Relaxed structures: Ca2NCl

In Ca2NCl, every Ca atom was replaced by Mg or Sr. Each began in the structure of Ca2NCl, and the atoms and the lattice relaxed within its symmetry.

Ca2NCl (P63/mmc), relaxed in r2SCAN (VASP):
{"group": "P6_3/mmc", "cell": {"a": 3.65, "c": 13.229}, "sites": [["Ca", "4f", "1/3", "2/3", 0.5928], ["Cl", "2c", "1/3", "2/3", 0.25], ["N", "2a", 0, 0, 0]]}

Ca2NCl (P63/mmc), relaxed in PBEsol (VASP):
{"group": "P6_3/mmc", "cell": {"a": 3.612, "c": 13.14}, "sites": [["Ca", "4f", "1/3", "2/3", 0.5931], ["Cl", "2c", "1/3", "2/3", 0.25], ["N", "2a", 0, 0, 0]]}

Mg2NCl (P63/mmc), relaxed in r2SCAN (VASP):
{"group": "P6_3/mmc", "cell": {"a": 3.288, "c": 11.849}, "sites": [["Cl", "2c", "1/3", "2/3", 0.25], ["Mg", "4f", "1/3", "2/3", 0.5842], ["N", "2a", 0, 0, 0]]}

Mg2NCl (P63/mmc), relaxed in PBEsol (VASP):
{"group": "P6_3/mmc", "cell": {"a": 3.285, "c": 11.851}, "sites": [["Cl", "2c", "1/3", "2/3", 0.25], ["Mg", "4f", "1/3", "2/3", 0.5846], ["N", "2a", 0, 0, 0]]}

Sr2NCl (P63/mmc), relaxed in r2SCAN (VASP):
{"group": "P6_3/mmc", "cell": {"a": 3.884, "c": 14.173}, "sites": [["Cl", "2c", "1/3", "2/3", 0.25], ["N", "2a", 0, 0, 0], ["Sr", "4f", "1/3", "2/3", 0.595]]}

Sr2NCl (P63/mmc), relaxed in PBEsol (VASP):
{"group": "P6_3/mmc", "cell": {"a": 3.845, "c": 14.068}, "sites": [["Cl", "2c", "1/3", "2/3", 0.25], ["N", "2a", 0, 0, 0], ["Sr", "4f", "1/3", "2/3", 0.5953]]}

Sr2NCl (P63/mmc), held on the lattice of Ca2NCl, relaxed in r2SCAN (VASP):
{"group": "P6_3/mmc", "cell": {"a": 3.65, "c": 13.23}, "sites": [["Cl", "2c", "1/3", "2/3", 0.25], ["N", "2a", 0, 0, 0], ["Sr", "4f", "1/3", "2/3", 0.599]]}

Sr2NCl (P63/mmc), held on the lattice of Ca2NCl, relaxed in PBEsol (VASP):
{"group": "P6_3/mmc", "cell": {"a": 3.612, "c": 13.14}, "sites": [["Cl", "2c", "1/3", "2/3", 0.25], ["N", "2a", 0, 0, 0], ["Sr", "4f", "1/3", "2/3", 0.5995]]}
